Relaxed structures: BiAsO4

In BiAsO4, a fraction x of the Bi atoms was replaced by Sc. Every composition used one cell of 24 atoms with 4 of these sites, and the atoms and the lattice relaxed.

BiAsO4 (Pbcn), relaxed in PBEsol (our DFT code):
{"group": "Pbcn", "cell": {"a": 4.926, "b": 12.077, "c": 5.277}, "sites": [["As", "4c", 0, 0.394, 0.75], ["Bi", "4c", 0, 0.1296, 0.75], ["O", "8d", 0.1561, 0.3048, 0.544], ["O", "8d", 0.2467, 0.4641, 0.9125]]}

BiAsO4 (Pbcn), relaxed in LDA (VASP):
{"group": "Pbcn", "cell": {"a": 4.907, "b": 11.965, "c": 5.226}, "sites": [["As", "4c", 0, 0.3957, 0.75], ["Bi", "4c", 0, 0.1305, 0.75], ["O", "8d", 0.1585, 0.3046, 0.5445], ["O", "8d", 0.247, 0.4657, 0.9175]]}

BiAsO4 (Pbcn), relaxed in HSE06 (our DFT code):
{"group": "Pbcn", "cell": {"a": 4.915, "b": 12.099, "c": 5.295}, "sites": [["As", "4c", 0, 0.3923, 0.75], ["Bi", "4c", 0, 0.1282, 0.75], ["O", "8d", 0.1555, 0.3055, 0.5449], ["O", "8d", 0.2451, 0.4623, 0.9078]]}

BiAsO4 (Pbcn), relaxed in HISS (our DFT code):
{"group": "Pbcn", "cell": {"a": 4.883, "b": 12.036, "c": 5.274}, "sites": [["As", "4c", 0, 0.3919, 0.75], ["Bi", "4c", 0, 0.1273, 0.75], ["O", "8d", 0.1561, 0.3059, 0.5454], ["O", "8d", 0.2445, 0.4622, 0.9065]]}

ScBi3As4O16 (P2), relaxed in PBEsol (our DFT code):
{"group": "P2", "cell": {"a": 4.865, "b": 11.806, "c": 5.202, "beta": 90.47}, "sites": [["As", "1a", 0, 0.6049, 0], ["As", "1b", 0, 0.3814, 0.5], ["As", "1c", 0.5, 0.1077, 0], ["As", "1d", 0.5, 0.907, 0.5], ["Bi", "1a", 0, 0.8772, 0], ["Bi", "1c", 0.5, 0.3663, 0], ["Bi", "1d", 0.5, 0.6333, 0.5], ["O", "2e", 0.1499, 0.6964, 0.7879], ["O", "2e", 0.1648, 0.2871, 0.3055], ["O", "2e", 0.2401, 0.9761, 0.6585], ["O", "2e", 0.2408, 0.458, 0.6648], ["O", "2e", 0.2526, 0.5337, 0.1619], ["O", "2e", 0.2532, 0.0413, 0.1827], ["O", "2e", 0.3192, 0.1922, 0.7922], ["O", "2e", 0.3548, 0.8126, 0.2883], ["Sc", "1b", 0, 0.1277, 0.5]]}

ScBi3As4O16 (P2), relaxed in HSE06 (our DFT code):
{"group": "P2", "cell": {"a": 4.857, "b": 11.832, "c": 5.224, "beta": 90.38}, "sites": [["As", "1a", 0, 0.607, 0], ["As", "1b", 0, 0.3802, 0.5], ["As", "1c", 0.5, 0.1093, 0], ["As", "1d", 0.5, 0.9043, 0.5], ["Bi", "1a", 0, 0.8802, 0], ["Bi", "1c", 0.5, 0.3681, 0], ["Bi", "1d", 0.5, 0.6319, 0.5], ["O", "2e", 0.1513, 0.6954, 0.7892], ["O", "2e", 0.1626, 0.2879, 0.3054], ["O", "2e", 0.2403, 0.4556, 0.6603], ["O", "2e", 0.2436, 0.9745, 0.6529], ["O", "2e", 0.2497, 0.5354, 0.1578], ["O", "2e", 0.2534, 0.0422, 0.1745], ["O", "2e", 0.3234, 0.1919, 0.7924], ["O", "2e", 0.3536, 0.813, 0.2901], ["Sc", "1b", 0, 0.1274, 0.5]]}

ScBi3As4O16 (P2), relaxed in HISS (our DFT code):
{"group": "P2", "cell": {"a": 4.826, "b": 11.782, "c": 5.202, "beta": 90.36}, "sites": [["As", "1a", 0, 0.6074, 0], ["As", "1b", 0, 0.3801, 0.5], ["As", "1c", 0.5, 0.1101, 0], ["As", "1d", 0.5, 0.9033, 0.5], ["Bi", "1a", 0, 0.881, 0], ["Bi", "1c", 0.5, 0.3694, 0], ["Bi", "1d", 0.5, 0.6309, 0.5], ["O", "2e", 0.1512, 0.6946, 0.789], ["O", "2e", 0.1626, 0.289, 0.305], ["O", "2e", 0.2399, 0.4556, 0.6589], ["O", "2e", 0.2444, 0.9738, 0.6513], ["O", "2e", 0.2491, 0.5355, 0.1562], ["O", "2e", 0.2539, 0.0426, 0.1723], ["O", "2e", 0.3234, 0.1915, 0.7919], ["O", "2e", 0.3535, 0.813, 0.29], ["Sc", "1b", 0, 0.1267, 0.5]]}

ScBiAs2O8 (Pnc2), relaxed in PBEsol (our DFT code):
{"group": "Pnc2", "cell": {"a": 5.108, "b": 4.806, "c": 11.563}, "sites": [["As", "2a", 0, 0, 0.3935], ["As", "2b", 0.5, 0, 0.6069], ["Bi", "2b", 0.5, 0, 0.872], ["O", "4c", 0.1633, 0.2486, 0.9699], ["O", "4c", 0.2014, 0.6579, 0.7957], ["O", "4c", 0.2851, 0.1777, 0.6929], ["O", "4c", 0.3164, 0.7451, 0.5408], ["Sc", "2a", 0, 0, 0.1288]]}

ScBiAs2O8 (Pnc2), relaxed in LDA (VASP):
{"group": "Pnc2", "cell": {"a": 5.063, "b": 4.782, "c": 11.447}, "sites": [["As", "2a", 0, 0, 0.395], ["As", "2b", 0.5, 0, 0.6055], ["Bi", "2b", 0.5, 0, 0.8708], ["O", "4c", 0.1681, 0.2483, 0.9719], ["O", "4c", 0.2005, 0.6603, 0.7951], ["O", "4c", 0.2857, 0.181, 0.6933], ["O", "4c", 0.3113, 0.7447, 0.5396], ["Sc", "2a", 0, 0, 0.129]]}

ScBiAs2O8 (Pnc2), relaxed in HSE06 (our DFT code):
{"group": "Pnc2", "cell": {"a": 5.121, "b": 4.798, "c": 11.612}, "sites": [["As", "2a", 0, 0, 0.3917], ["As", "2b", 0.5, 0, 0.6089], ["Bi", "2b", 0.5, 0, 0.8746], ["O", "4c", 0.1582, 0.2499, 0.9675], ["O", "4c", 0.2019, 0.6568, 0.7969], ["O", "4c", 0.2849, 0.1755, 0.692], ["O", "4c", 0.3226, 0.7472, 0.5419], ["Sc", "2a", 0, 0, 0.1283]]}

ScBiAs2O8 (Pnc2), relaxed in HISS (our DFT code):
{"group": "Pnc2", "cell": {"a": 5.103, "b": 4.768, "c": 11.563}, "sites": [["As", "2a", 0, 0, 0.3911], ["As", "2b", 0.5, 0, 0.6096], ["Bi", "2b", 0.5, 0, 0.8759], ["O", "4c", 0.1562, 0.2497, 0.467], ["O", "4c", 0.2021, 0.6568, 0.7973], ["O", "4c", 0.2848, 0.1754, 0.6916], ["O", "4c", 0.325, 0.7483, 0.542], ["Sc", "2a", 0, 0, 0.1276]]}

Sc3BiAs4O16 (P2), relaxed in PBEsol (our DFT code):
{"group": "P2", "cell": {"a": 4.765, "b": 11.27, "c": 5.012, "beta": 91.1}, "sites": [["As", "1a", 0, 0.6036, 0], ["As", "1b", 0, 0.3822, 0.5], ["As", "1c", 0.5, 0.1073, 0], ["As", "1d", 0.5, 0.9072, 0.5], ["Bi", "1d", 0.5, 0.6312, 0.5], ["O", "2e", 0.1536, 0.7045, 0.7952], ["O", "2e", 0.1792, 0.2895, 0.2959], ["O", "2e", 0.2361, 0.9714, 0.6849], ["O", "2e", 0.247, 0.0377, 0.1874], ["O", "2e", 0.2519, 0.4546, 0.6859], ["O", "2e", 0.2544, 0.5243, 0.1656], ["O", "2e", 0.321, 0.2024, 0.7948], ["O", "2e", 0.3275, 0.8142, 0.2815], ["Sc", "1a", 0, 0.877, 0], ["Sc", "1b", 0, 0.1282, 0.5], ["Sc", "1c", 0.5, 0.366, 0]]}

Sc3BiAs4O16 (P2), relaxed in HSE06 (our DFT code):
{"group": "P2", "cell": {"a": 4.756, "b": 11.317, "c": 5.031, "beta": 90.94}, "sites": [["As", "1a", 0, 0.6059, 0], ["As", "1b", 0, 0.3811, 0.5], ["As", "1c", 0.5, 0.1089, 0], ["As", "1d", 0.5, 0.9038, 0.5], ["Bi", "1d", 0.5, 0.6283, 0.5], ["O", "2e", 0.1534, 0.7033, 0.7946], ["O", "2e", 0.1761, 0.2908, 0.2953], ["O", "2e", 0.24, 0.9704, 0.6768], ["O", "2e", 0.2466, 0.0391, 0.178], ["O", "2e", 0.2507, 0.4532, 0.6799], ["O", "2e", 0.2523, 0.527, 0.1605], ["O", "2e", 0.3248, 0.2016, 0.7941], ["O", "2e", 0.329, 0.8146, 0.2814], ["Sc", "1a", 0, 0.8791, 0], ["Sc", "1b", 0, 0.1267, 0.5], ["Sc", "1c", 0.5, 0.3666, 0]]}

Sc3BiAs4O16 (P2), relaxed in HISS (our DFT code):
{"group": "P2", "cell": {"a": 4.727, "b": 11.28, "c": 5.013, "beta": 90.85}, "sites": [["As", "1a", 0, 0.6066, 0], ["As", "1b", 0, 0.3806, 0.5], ["As", "1c", 0.5, 0.1099, 0], ["As", "1d", 0.5, 0.9024, 0.5], ["Bi", "1d", 0.5, 0.6271, 0.5], ["O", "2e", 0.1531, 0.7029, 0.794], ["O", "2e", 0.1762, 0.2916, 0.2946], ["O", "2e", 0.2408, 0.9697, 0.6737], ["O", "2e", 0.2473, 0.0395, 0.1751], ["O", "2e", 0.2497, 0.4531, 0.6775], ["O", "2e", 0.2519, 0.5277, 0.1581], ["O", "2e", 0.3249, 0.2012, 0.7935], ["O", "2e", 0.3297, 0.8145, 0.2807], ["Sc", "1a", 0, 0.8796, 0], ["Sc", "1b", 0, 0.1256, 0.5], ["Sc", "1c", 0.5, 0.3676, 0]]}

ScAsO4 (Pbcn), relaxed in PBEsol (our DFT code):
{"group": "Pbcn", "cell": {"a": 4.719, "b": 10.983, "c": 4.915}, "sites": [["As", "4c", 0, 0.3945, 0.75], ["O", "8d", 0.177, 0.2972, 0.5402], ["O", "8d", 0.2417, 0.0338, 0.4387], ["Sc", "4c", 0, 0.1289, 0.75]]}

ScAsO4 (Pbcn), relaxed in HSE06 (our DFT code):
{"group": "Pbcn", "cell": {"a": 4.709, "b": 11.053, "c": 4.923}, "sites": [["As", "4c", 0, 0.3926, 0.75], ["O", "8d", 0.1748, 0.2984, 0.5393], ["O", "8d", 0.2435, 0.0356, 0.4322], ["Sc", "4c", 0, 0.1275, 0.75]]}

ScAsO4 (Pbcn), relaxed in HISS (our DFT code):
{"group": "Pbcn", "cell": {"a": 4.682, "b": 11.021, "c": 4.907}, "sites": [["As", "4c", 0, 0.3916, 0.75], ["O", "8d", 0.1743, 0.2987, 0.5386], ["O", "8d", 0.2443, 0.0361, 0.429], ["Sc", "4c", 0, 0.1265, 0.75]]}
